Relaxed structures: La4Ni3O8

In La4Ni3O8, one Ni atom in 6 (site 1 of 2) was replaced by Fe, Zn or Ge. All runs used one cell of 30 atoms, in which the atoms and the lattice relaxed.

La4Ni3O8 (I4/mmm), relaxed in r2SCAN+rVV10:
{"group": "I4/mmm", "cell": {"a": 3.92, "c": 26.172}, "sites": [["La", "4e", 0, 0, 0.2994], ["La", "4e", 0, 0, 0.4341], ["Ni", "2a", 0, 0, 0], ["Ni", "4e", 0, 0, 0.1243], ["O", "4c", 0, 0.5, 0], ["O", "4d", 0, 0.5, 0.25], ["O", "8g", 0, 0.5, 0.1259]]}

Fe substituting for Ni (site 1 of 2) in La4Ni3O8 (I4/mmm), 1 in 6, spin-polarized, relaxed in r2SCAN:
{"group": "Cmmm", "cell": {"a": 5.624, "b": 26.197, "c": 5.624}, "sites": [["Fe", "2a", 0, 0, 0], ["La", "4i", 0, 0.2988, 0], ["La", "4i", 0, 0.432, 0], ["La", "4j", 0, 0.068, 0.5], ["La", "4j", 0, 0.2012, 0.5], ["Ni", "2c", 0, 0.5, 0.5], ["Ni", "4i", 0, 0.1231, 0], ["Ni", "4j", 0, 0.3768, 0.5], ["O", "8m", 0.25, 0.25, 0.25], ["O", "8o", 0.2463, 0, 0.2463], ["O", "16r", 0.25, 0.1258, 0.25]]}

Fe substituting for Ni (site 1 of 2) in La4Ni3O8 (I4/mmm), 1 in 6, spin-polarized, relaxed in PBEsol (doubtful):
{"group": "Cmmm", "cell": {"a": 5.53, "b": 26.106, "c": 5.53}, "sites": [["Fe", "2a", 0, 0, 0], ["La", "4i", 0, 0.2991, 0], ["La", "4i", 0, 0.4324, 0], ["La", "4j", 0, 0.0676, 0.5], ["La", "4j", 0, 0.2009, 0.5], ["Ni", "2c", 0, 0.5, 0.5], ["Ni", "4i", 0, 0.1214, 0], ["Ni", "4j", 0, 0.3777, 0.5], ["O", "8m", 0.25, 0.25, 0.25], ["O", "8o", 0.2467, 0, 0.2467], ["O", "16r", 0.2492, 0.3738, 0.2508]]}

Fe substituting for Ni (site 1 of 2) in La4Ni3O8 (I4/mmm), 1 in 6, spin-polarized, relaxed in r2SCAN+rVV10:
{"group": "Cmmm", "cell": {"a": 5.606, "b": 26.068, "c": 5.606}, "sites": [["Fe", "2a", 0, 0, 0], ["La", "4i", 0, 0.2989, 0], ["La", "4i", 0, 0.4321, 0], ["La", "4j", 0, 0.0679, 0.5], ["La", "4j", 0, 0.2011, 0.5], ["Ni", "2c", 0, 0.5, 0.5], ["Ni", "4i", 0, 0.1231, 0], ["Ni", "4j", 0, 0.3767, 0.5], ["O", "8m", 0.25, 0.25, 0.25], ["O", "8o", 0.2465, 0, 0.2465], ["O", "16r", 0.25, 0.1259, 0.2499]]}

Zn substituting for Ni (site 1 of 2) in La4Ni3O8 (I4/mmm), 1 in 6, spin-polarized, relaxed in r2SCAN:
{"group": "Cmmm", "cell": {"a": 5.634, "b": 26.063, "c": 5.634}, "sites": [["La", "4i", 0, 0.299, 0], ["La", "4i", 0, 0.4331, 0], ["La", "4j", 0, 0.0669, 0.5], ["La", "4j", 0, 0.2011, 0.5], ["Ni", "2c", 0, 0.5, 0.5], ["Ni", "4i", 0, 0.122, 0], ["Ni", "4j", 0, 0.3769, 0.5], ["O", "8m", 0.25, 0.25, 0.2497], ["O", "8o", 0.2493, 0.5, 0.2506], ["O", "16r", 0.2494, 0.1256, 0.2494], ["Zn", "2a", 0, 0, 0]]}

Zn substituting for Ni (site 1 of 2) in La4Ni3O8 (I4/mmm), 1 in 6, spin-polarized, relaxed in PBEsol (doubtful):
{"group": "Cmmm", "cell": {"a": 5.557, "b": 25.936, "c": 5.557}, "sites": [["La", "4i", 0, 0.2992, 0], ["La", "4i", 0, 0.433, 0], ["La", "4j", 0, 0.067, 0.5], ["La", "4j", 0, 0.2009, 0.5], ["Ni", "2c", 0, 0.5, 0.5], ["Ni", "4i", 0, 0.1198, 0], ["Ni", "4j", 0, 0.3779, 0.5], ["O", "8m", 0.25, 0.25, 0.2497], ["O", "8o", 0.2445, 0.5, 0.2555], ["O", "16r", 0.2494, 0.3741, 0.2507], ["Zn", "2a", 0, 0, 0]]}

Zn substituting for Ni (site 1 of 2) in La4Ni3O8 (I4/mmm), 1 in 6, spin-polarized, relaxed in r2SCAN+rVV10:
{"group": "Cmmm", "cell": {"a": 5.617, "b": 25.928, "c": 5.617}, "sites": [["La", "4i", 0, 0.2992, 0], ["La", "4i", 0, 0.4332, 0], ["La", "4j", 0, 0.0668, 0.5], ["La", "4j", 0, 0.2009, 0.5], ["Ni", "2c", 0, 0.5, 0.5], ["Ni", "4i", 0, 0.122, 0], ["Ni", "4j", 0, 0.3769, 0.5], ["O", "8m", 0.25, 0.25, 0.2497], ["O", "8o", 0.2491, 0.5, 0.2508], ["O", "16r", 0.2495, 0.1257, 0.2495], ["Zn", "2a", 0, 0, 0]]}

Ge substituting for Ni (site 1 of 2) in La4Ni3O8 (I4/mmm), 1 in 6, spin-polarized, relaxed in r2SCAN:
{"group": "Cmmm", "cell": {"a": 5.649, "b": 26.12, "c": 5.649}, "sites": [["Ge", "2d", 0, 0, 0.5], ["La", "4i", 0, 0.0681, 0], ["La", "4i", 0, 0.2014, 0], ["La", "4j", 0, 0.2987, 0.5], ["La", "4j", 0, 0.4319, 0.5], ["Ni", "2b", 0, 0.5, 0], ["Ni", "4i", 0, 0.3762, 0], ["Ni", "4j", 0, 0.1195, 0.5], ["O", "8m", 0.25, 0.25, 0.2504], ["O", "8o", 0.2377, 0.5, 0.2377], ["O", "16r", 0.2492, 0.3741, 0.2492]]}

Ge substituting for Ni (site 1 of 2) in La4Ni3O8 (I4/mmm), 1 in 6, spin-polarized, relaxed in PBEsol (doubtful):
{"group": "Cmmm", "cell": {"a": 5.582, "b": 25.918, "c": 5.582}, "sites": [["Ge", "2d", 0, 0, 0.5], ["La", "4i", 0, 0.0681, 0], ["La", "4i", 0, 0.2012, 0], ["La", "4j", 0, 0.299, 0.5], ["La", "4j", 0, 0.4319, 0.5], ["Ni", "2b", 0, 0.5, 0], ["Ni", "4i", 0, 0.3773, 0], ["Ni", "4j", 0, 0.116, 0.5], ["O", "8m", 0.25, 0.25, 0.2503], ["O", "8o", 0.2375, 0.5, 0.2375], ["O", "16r", 0.247, 0.3739, 0.247]]}

Ge substituting for Ni (site 1 of 2) in La4Ni3O8 (I4/mmm), 1 in 6, spin-polarized, relaxed in r2SCAN+rVV10:
{"group": "Cmmm", "cell": {"a": 5.631, "b": 25.99, "c": 5.631}, "sites": [["Ge", "2d", 0, 0, 0.5], ["La", "4i", 0, 0.0681, 0], ["La", "4i", 0, 0.2012, 0], ["La", "4j", 0, 0.2989, 0.5], ["La", "4j", 0, 0.432, 0.5], ["Ni", "2b", 0, 0.5, 0], ["Ni", "4i", 0, 0.3761, 0], ["Ni", "4j", 0, 0.1196, 0.5], ["O", "8m", 0.25, 0.25, 0.2503], ["O", "8o", 0.238, 0.5, 0.238], ["O", "16r", 0.2491, 0.3739, 0.249]]}
